Trigonal LiAgSbNbO6 from first principles

This crystal was derived from Li2TaNbO6 (R3; itself made from LiNbO3 by substitution) by replacing Ta by Sb, then replacing 50% of the Li by Na in an ordered pattern, then replacing Na by Ag.

Our DFT code relaxed the cell in PBE, with our DFT code's soft PAW datasets, plane waves to 420 eV, Gaussian smearing of 0.02 eV. That geometry also served for the hybrid PBE0 (VASP). A copy was also relaxed with the machine-learned potential SevenNet-l3i5+D3(BJ).

Computing times, on virtual CPUs of a shared Intel Xeon (Granite Rapids) server
Method | k-points | One run
PBE (our DFT code) | 6×6×6 | 71 s on 1 CPU
r2SCAN (our DFT code) | 6×6×6 | 44 s on 1 CPU
PBE0 (VASP) | 3×3×3 | not given
SevenNet-l3i5+D3(BJ) | n/a | 1.3 s on 1 CPU
One run is the wall time to compute the 10-atom cell from scratch, at fixed geometry with those k-points, plus any analysis of its bands, orbitals and charges, which differs between methods.

The PBE0 k-mesh misses a band edge, which was reached by a step of 0.61 eV along the PBE bands.

Property | Method and value
Band gap (eV) | PBE gives 1.57, PBE0 gives 3.73
Formation energy (eV/atom) | PBE gives −1.695, SevenNet-l3i5+D3(BJ) gives −1.736
Volume per atom (Å³) | PBE gives 11.70, SevenNet-l3i5+D3(BJ) gives 11.50
Bulk modulus (GPa) | SevenNet-l3i5+D3(BJ) gives 152
Harmonic-mean electron mass (m_e) | PBE gives 0.638

In PBE the gap is nearly direct; the valence edge is mainly Ag d and O p; the conduction edge is mainly Nb d, Sb s and O p.

At 0 K, SevenNet-l3i5+D3(BJ) finds no imaginary vibration in a supercell of 80 atoms.

{"space_group": "R3 (No. 146, hexagonal axes)", "abc_angstrom": [5.401, 5.401, 13.893], "angles": [90, 90, 120], "sites": [["Li", "3a", 0, 0, 0.7239], ["Ag", "3a", 0, 0, 0.253], ["O", "9b", 0.0081, 0.43, 0.2634], ["O", "9b", 0.2785, 0.3319, 0.0929], ["Nb", "3a", 0, 0, 0.0074], ["Sb", "3a", 0, 0, 0.5031]]}